Computed properties of Ta2VWC2 (Cm)

This crystal was modelled from Ta2VCrC2 (Pm; itself made from Ta2C by substitution) by rearranging the Cr and Ta atoms into a pattern of space group Cm, then replacing Cr by W.

r2SCAN: meta-GGA DFT (VASP), gave the structure
SevenNet-0: machine-learned potential, relaxed for itself

Computing times, on virtual CPUs of a shared Intel Xeon server
Method | k-points | One run
r2SCAN (VASP) | 7×7×7 | not given
r2SCAN (GPAW) | 7×7×7 | 13 min on 8 CPUs
SCAN+rVV10 (VASP) | 7×7×7 | not given
SevenNet-0 | n/a | under 1 s on 1 CPU
One run is the wall time to compute the 12-atom cell from scratch, at fixed geometry with those k-points, plus any analysis of its bands, orbitals and charges, which differs between methods.

The formation energy's elemental references include diamond-cubic C. The density of states is a broadened average over interpolated bands, and can be 20% or more from the value at the Fermi level itself.

The crystal is monoclinic (Cm). Its primitive cell in POSCAR format:
Ta2VWC2
1.0
-4.7633 -3.052 -0.0035
4.7633 -3.052 0.0035
0.0029 -3.052 5.2741
C V W Ta
4 2 2 4
Direct
0.7421 0.7526 0.0053
0.2406 0.2543 0.0052
0.7508 0.7543 0.4943
0.2514 0.2549 0.4943
0.7942 0.0379 0.1675
0.2946 0.5383 0.1675
0.2112 0.9579 0.3309
0.2907 0.5442 0.665
0.7135 0.4557 0.3308
0.79 0.0442 0.6658
0.2105 0.9529 0.8367
0.7104 0.4527 0.8367

Method | Formation energy (eV/atom) | Volume per atom (Å³) | Bulk modulus (GPa) | Density of states within 0.4 eV of E_F (states/eV per atom)
r2SCAN | −0.498 | 12.78 | n/a | 0.42
SevenNet-0 | −0.426 | 13.01 | 221 | n/a

It has no band gap in r2SCAN, and the states at the Fermi level are mainly V d, Ta d and W d.

At 0 K, SevenNet-0 finds no imaginary vibration at the zone centre.